Relaxed structures: BaPbHgO2Br2

Films of BaPbHgO2Br2 with (010) faces were cut to different thicknesses. Each has the bulk's composition, and bare surfaces. Indices refer to the conventional cell of the ordered crystal (Cm). The in-plane lattice was held at the bulk's, and all atoms relaxed.

BaPbHgO2Br2 (Cm), relaxed in r2SCAN+rVV10:
{"group": "Cm", "cell": {"a": 11.954, "b": 4.117, "c": 8.268, "beta": 122.5}, "sites": [["Ba", "2a", 0.0008, 0, 0.9976], ["Br", "2a", 0.1029, 0.5, 0.3785], ["Br", "2a", 0.2502, 0.5, 0.0754], ["Hg", "2a", 0.177, 0, 0.7255], ["O", "2a", 0.3657, 0, 0.7904], ["O", "2a", 0.4893, 0.5, 0.6636], ["Pb", "2a", 0.3739, 0, 0.5198]]}

The (010) surface of BaPbHgO2Br2 (Cm), 4.1 Å film, relaxed in HSE06:
14
Lattice="10.4227 -0.0957 0 -1.5864 8.2777 0 0 0 15.0558" pbc="T T F"
O 8.284 0.712 6.047
Br 0.462 5.927 6.035
Br 2.953 1.748 6.629
Hg 5.259 7.747 6.588
Ba 0.084 0.083 6.939
Pb 8.092 2.778 6.876
O 3.91 6.428 7.155
O 9.915 2.242 7.9
Ba 4.502 4.174 8.116
Pb 2.088 6.965 8.18
Br 7.371 5.839 8.427
Hg 0.841 3.656 8.467
Br 6.466 1.741 9.02
O 2.28 4.899 9.008

The (010) surface of BaPbHgO2Br2 (Cm), 4.1 Å film, relaxed in PBEsol:
14
Lattice="10.2416 0.0007 0 -1.484 8.062 0 0 0 15.0558" pbc="T T F"
O 8.335 0.824 6.132
Br 0.363 5.693 6.227
Hg 5.335 7.656 6.45
Br 2.711 1.627 6.496
O 3.892 6.339 6.754
Pb 8.1 2.907 7.014
Ba 0.036 0.021 7.39
Ba 4.414 4.053 7.665
Pb 2.237 6.938 8.041
O 9.755 2.309 8.302
Hg 0.956 3.624 8.606
Br 7.09 5.658 8.56
Br 6.225 1.662 8.829
O 2.472 4.855 8.924

The (010) surface of BaPbHgO2Br2 (Cm), 4.1 Å film, relaxed in r2SCAN:
14
Lattice="10.3594 -0.0585 0 -1.5477 8.2322 0 0 0 15.0558" pbc="T T F"
O 8.227 0.748 6.01
Br 0.511 5.855 6.033
Br 2.965 1.749 6.616
Hg 5.24 7.743 6.592
Ba 0.093 0.074 6.904
Pb 8.023 2.817 6.853
O 3.899 6.417 7.188
O 9.852 2.272 7.868
Ba 4.499 4.161 8.152
Pb 2.069 6.962 8.202
Br 7.371 5.836 8.44
Hg 0.835 3.656 8.464
Br 6.465 1.71 9.023
O 2.273 4.894 9.046

The (010) surface of BaPbHgO2Br2 (Cm), 4.1 Å film, relaxed in r2SCAN+rVV10:
14
Lattice="10.2498 -0.0023 0 -1.4872 8.1333 0 0 0 15.0558" pbc="T T F"
O 8.113 0.783 5.961
Br 0.588 5.762 6.014
Br 2.993 1.753 6.622
Hg 5.204 7.69 6.604
Ba 0.103 0.073 6.825
Pb 7.904 2.844 6.819
O 3.883 6.376 7.261
O 9.751 2.308 7.795
Ba 4.484 4.138 8.231
Pb 2.036 6.912 8.237
Br 7.374 5.818 8.434
Hg 0.823 3.625 8.452
Br 6.457 1.694 9.042
O 2.244 4.851 9.095

The (010) surface of BaPbHgO2Br2 (Cm), 6.2 Å film, relaxed in HSE06:
21
Lattice="10.4227 -0.0957 0 -1.5864 8.2777 0 0 0 17.1116" pbc="T T F"
Br 0.358 4.364 5.435
Ba 3.523 4.21 6.376
Br 2.586 1.151 6.455
Pb 8.295 3.02 6.582
O 8.768 0.886 6.65
Hg 5.728 7.839 6.69
O 4.242 6.56 6.846
Ba 0.129 0.565 8.556
Br 5.677 2.614 8.556
O 9.399 2.956 8.556
Hg 0.621 4.202 8.556
O 2.458 4.968 8.556
Br 7.809 5.833 8.556
Pb 2.876 7.257 8.556
O 4.242 6.56 10.265
Hg 5.728 7.839 10.421
O 8.768 0.886 10.461
Pb 8.295 3.02 10.529
Br 2.586 1.151 10.657
Ba 3.523 4.21 10.736
Br 0.358 4.364 11.676

The (010) surface of BaPbHgO2Br2 (Cm), 6.2 Å film, relaxed in PBEsol:
21
Lattice="10.2416 0.0007 0 -1.484 8.062 0 0 0 17.1116" pbc="T T F"
Br 0.327 4.236 5.471
Ba 3.448 4.14 6.403
Br 2.618 1.065 6.498
O 8.7 0.94 6.616
Pb 8.107 3.065 6.581
Hg 5.755 7.686 6.682
O 4.272 6.405 6.802
Ba 0.157 0.561 8.556
Br 5.574 2.559 8.556
O 9.22 2.959 8.556
Hg 0.586 4.17 8.556
O 2.419 4.954 8.556
Br 7.712 5.747 8.556
Pb 2.951 7.242 8.556
O 4.272 6.405 10.309
Hg 5.755 7.686 10.43
O 8.7 0.94 10.495
Pb 8.107 3.065 10.531
Br 2.618 1.065 10.614
Ba 3.448 4.14 10.709
Br 0.327 4.236 11.641

The (010) surface of BaPbHgO2Br2 (Cm), 6.2 Å film, relaxed in r2SCAN:
21
Lattice="10.3594 -0.0585 0 -1.5477 8.2322 0 0 0 17.1116" pbc="T T F"
Br 0.404 4.554 5.533
Ba 3.637 4.208 6.347
Br 2.483 1.237 6.459
Pb 8.307 3.05 6.597
O 8.743 0.893 6.652
Hg 5.662 7.879 6.726
O 4.145 6.623 6.862
Ba 0.115 0.41 8.556
Br 5.698 2.436 8.556
O 9.426 2.915 8.556
Hg 0.805 3.995 8.556
O 2.621 4.831 8.556
Br 7.52 5.724 8.556
Pb 2.736 7.185 8.556
O 4.145 6.623 10.25
Hg 5.662 7.879 10.386
O 8.743 0.893 10.46
Pb 8.307 3.05 10.514
Br 2.483 1.237 10.653
Ba 3.637 4.208 10.765
Br 0.404 4.554 11.578

The (010) surface of BaPbHgO2Br2 (Cm), 8.2 Å film, relaxed in HSE06:
28
Lattice="10.4227 -0.0957 0 -1.5864 8.2777 0 0 0 19.1674" pbc="T T F"
Br 1.514 2.129 5.883
Pb 9.104 2.754 6.565
Ba 4.069 4.22 6.574
Br 0.29 5.927 6.596
O 8.827 0.583 6.682
Hg 5.563 7.823 6.706
O 3.963 6.667 6.816
Br 5.526 1.842 8.257
Br 6.849 5.289 8.353
Ba -1.454 8.166 8.367
O -0.489 2.638 8.633
Pb 2.568 6.953 8.557
Hg 1.214 3.676 8.746
O 2.952 4.645 8.757
O 8.957 0.458 10.41
Hg 5.632 7.767 10.421
O 3.93 6.729 10.535
Pb 8.573 2.767 10.61
Br 2.431 1.198 10.815
Ba 4.551 3.98 10.8
Br -0.479 6.029 10.91
O -0.455 2.576 12.351
Hg 1.145 3.732 12.461
O 2.822 4.77 12.485
Ba 10.074 0.033 12.593
Br 6.295 1.74 12.572
Pb 3.099 6.941 12.602
Br 5.932 6.22 13.285

The (010) surface of BaPbHgO2Br2 (Cm), 8.2 Å film, relaxed in PBEsol:
28
Lattice="10.2416 0.0007 0 -1.484 8.062 0 0 0 19.1674" pbc="T T F"
Br 2.015 1.722 6.335
Ba 4.142 4.042 6.592
Br 0.17 5.604 6.597
O 3.961 6.494 6.623
Hg 5.542 7.683 6.616
O 8.639 0.759 6.659
Pb 8.443 2.969 6.942
Pb 2.536 6.843 8.343
Ba -1.387 8.052 8.347
Br 5.794 1.926 8.401
Br 6.773 5.338 8.486
Hg 1.192 3.599 8.697
O 2.957 4.573 8.677
O 9.66 2.626 8.768
O 3.797 6.656 10.4
O 8.82 0.543 10.49
Hg 5.571 7.63 10.471
Br 2.395 1.306 10.681
Pb 8.399 2.812 10.824
Ba 4.475 4.021 10.82
Br -0.069 5.957 10.766
Pb 2.58 6.999 12.225
O -0.417 2.462 12.544
O 2.776 4.789 12.508
Ba 10.005 0.011 12.576
Br 6.033 1.573 12.57
Hg 1.164 3.652 12.552
Br 6.394 5.753 12.833

The (010) surface of BaPbHgO2Br2 (Cm), 8.2 Å film, relaxed in r2SCAN:
28
Lattice="10.3594 -0.0585 0 -1.5477 8.2322 0 0 0 19.1674" pbc="T T F"
Br 1.547 2.03 5.955
Br 0.41 5.809 6.518
Pb 9.075 2.817 6.557
Ba 3.998 4.253 6.589
O 8.773 0.636 6.697
Hg 5.533 7.846 6.786
O 3.918 6.7 6.917
Br 6.874 5.244 8.225
Br 5.418 1.838 8.331
Ba -1.363 8.106 8.324
O -0.476 2.632 8.644
Pb 2.511 6.962 8.641
Hg 1.232 3.665 8.819
O 2.964 4.648 8.839
O 8.918 0.503 10.328
Hg 5.637 7.752 10.348
Pb 8.464 2.817 10.526
O 3.93 6.719 10.523
Ba 4.591 3.961 10.843
Br -0.535 5.984 10.836
Br 2.468 1.157 10.943
O -0.488 2.613 12.251
Hg 1.128 3.759 12.381
O 2.82 4.781 12.47
Ba 9.952 0.108 12.578
Br 6.363 1.664 12.649
Pb 3.122 6.962 12.61
Br 5.953 6.116 13.213

The (010) surface of BaPbHgO2Br2 (Cm), 8.2 Å film, relaxed in r2SCAN+rVV10:
28
Lattice="10.2498 -0.0023 0 -1.4872 8.1333 0 0 0 19.1674" pbc="T T F"
Br 1.573 1.971 6.01
Br 0.469 5.711 6.49
Pb 8.98 2.872 6.57
Ba 3.959 4.227 6.596
O 8.687 0.688 6.696
Hg 5.512 7.799 6.803
O 3.891 6.665 6.941
Br 6.854 5.202 8.191
Ba -1.285 8.01 8.318
Br 5.359 1.834 8.377
O -0.471 2.613 8.657
Pb 2.487 6.922 8.658
Hg 1.241 3.631 8.848
O 2.967 4.617 8.862
O 8.836 0.549 10.306
Hg 5.622 7.696 10.32
Pb 8.355 2.854 10.509
O 3.91 6.678 10.51
Ba 4.583 3.942 10.85
Br -0.51 5.901 10.791
Br 2.473 1.137 10.976
O 9.76 2.597 12.227
Hg 1.13 3.734 12.365
O 2.818 4.755 12.472
Ba 9.827 0.159 12.572
Pb 3.111 6.939 12.597
Br 6.338 1.643 12.678
Br 5.954 6.037 13.157

The (010) surface of BaPbHgO2Br2 (Cm), 10.3 Å film, relaxed in HSE06:
35
Lattice="10.4227 -0.0957 0 -1.5864 8.2777 0 0 0 21.2231" pbc="T T F"
Br 1.374 2.128 5.902
Ba 3.844 4.272 6.452
Br 0.409 5.972 6.554
Pb 8.993 2.773 6.656
Hg 5.566 7.825 6.732
O 8.814 0.604 6.755
O 3.962 6.684 6.814
Br 5.543 1.967 8.089
Br 6.912 5.354 8.368
Ba -1.424 8.15 8.385
Pb 2.645 6.99 8.627
O 9.85 2.565 8.735
O 2.912 4.683 8.714
Hg 1.142 3.737 8.783
O 9.087 0.351 10.612
Br 2.349 1.352 10.612
Pb 8.531 2.549 10.612
Ba 4.601 4.063 10.612
Br -0.192 5.926 10.612
O 4.049 6.688 10.612
Hg 5.792 7.616 10.612
Hg 1.142 3.737 12.441
O 9.85 2.565 12.488
O 2.912 4.683 12.509
Pb 2.645 6.99 12.596
Ba -1.424 8.15 12.838
Br 6.912 5.354 12.855
Br 5.543 1.967 13.134
O 3.962 6.684 14.409
O 8.814 0.604 14.468
Hg 5.566 7.825 14.491
Pb 8.993 2.773 14.567
Br 0.409 5.972 14.669
Ba 3.844 4.272 14.771
Br 1.374 2.128 15.321

The (010) surface of BaPbHgO2Br2 (Cm), 10.3 Å film, relaxed in PBEsol:
35
Lattice="10.2416 0.0007 0 -1.484 8.062 0 0 0 21.2231" pbc="T T F"
Br 1.402 2.045 6.001
Ba 3.837 4.175 6.501
Br 0.445 5.767 6.596
O 8.694 0.673 6.712
Pb 8.863 2.878 6.675
Hg 5.536 7.697 6.728
O 3.907 6.583 6.787
Br 5.501 1.905 8.216
Br 6.844 5.242 8.351
Ba -1.344 7.949 8.407
Pb 2.611 6.913 8.632
O 2.952 4.594 8.746
O 9.692 2.58 8.761
Hg 1.186 3.633 8.825
O 8.938 0.441 10.612
Br 2.351 1.303 10.612
Pb 8.343 2.666 10.612
Ba 4.608 4.01 10.612
Br -0.179 5.742 10.612
O 3.984 6.604 10.612
Hg 5.729 7.528 10.612
Hg 1.186 3.633 12.398
O 9.692 2.58 12.462
O 2.952 4.594 12.477
Pb 2.611 6.913 12.591
Ba -1.344 7.949 12.817
Br 6.844 5.242 12.872
Br 5.501 1.905 13.007
O 3.907 6.583 14.436
O 8.694 0.673 14.511
Pb 8.863 2.878 14.548
Hg 5.536 7.697 14.495
Br 0.445 5.767 14.627
Ba 3.837 4.175 14.722
Br 1.402 2.045 15.222

The (010) surface of BaPbHgO2Br2 (Cm), 10.3 Å film, relaxed in r2SCAN:
35
Lattice="10.3594 -0.0585 0 -1.5477 8.2322 0 0 0 21.2231" pbc="T T F"
Br 1.396 2.068 5.953
Ba 3.817 4.272 6.451
Br 0.447 5.891 6.525
Pb 8.941 2.826 6.67
O 8.774 0.642 6.759
O 3.933 6.691 6.839
Hg 5.554 7.822 6.762
Br 5.507 1.952 8.125
Br 6.901 5.336 8.349
Ba -1.36 8.103 8.382
O 2.926 4.686 8.742
Pb 2.621 6.997 8.652
O 9.793 2.581 8.752
Hg 1.16 3.716 8.816
O 9.054 0.39 10.612
Br 2.361 1.351 10.612
Pb 8.454 2.591 10.612
Ba 4.635 4.056 10.612
Br -0.226 5.866 10.612
O 4.032 6.696 10.612
Hg 5.781 7.629 10.612
Hg 1.16 3.716 12.408
O 9.793 2.581 12.471
O 2.926 4.686 12.481
Pb 2.621 6.997 12.571
Ba -1.36 8.103 12.841
Br 6.901 5.336 12.874
Br 5.507 1.952 13.098
O 3.933 6.691 14.384
O 8.774 0.642 14.464
Hg 5.554 7.822 14.461
Pb 8.941 2.826 14.553
Br 0.447 5.891 14.698
Ba 3.817 4.272 14.772
Br 1.396 2.068 15.27

The (010) surface of BaPbHgO2Br2 (Cm), 10.3 Å film, relaxed in r2SCAN+rVV10:
35
Lattice="10.2498 -0.0023 0 -1.4872 8.1333 0 0 0 21.2231" pbc="T T F"
Br 1.438 2.012 6.018
Ba 3.826 4.232 6.472
Br 0.456 5.796 6.524
O 8.697 0.678 6.737
Pb 8.85 2.865 6.678
O 3.907 6.649 6.843
Hg 5.538 7.763 6.757
Br 5.499 1.932 8.201
Br 6.863 5.307 8.354
Ba -1.299 8.013 8.394
Pb 2.598 6.959 8.651
O 9.687 2.607 8.756
Hg 1.171 3.677 8.825
O 2.93 4.657 8.75
O 8.954 0.448 10.612
Br 2.359 1.353 10.612
Pb 8.346 2.649 10.612
Ba 4.622 4.053 10.612
Br -0.213 5.786 10.612
O 3.986 6.676 10.612
Hg 5.735 7.606 10.612
Hg 1.171 3.677 12.398
O 9.687 2.607 12.467
O 2.93 4.657 12.473
Pb 2.598 6.959 12.572
Ba -1.299 8.013 12.829
Br 6.863 5.307 12.87
Br 5.499 1.932 13.022
O 3.907 6.649 14.38
O 8.697 0.678 14.486
Pb 8.85 2.865 14.545
Hg 5.538 7.763 14.466
Br 0.456 5.796 14.699
Ba 3.826 4.232 14.751
Br 1.438 2.012 15.205
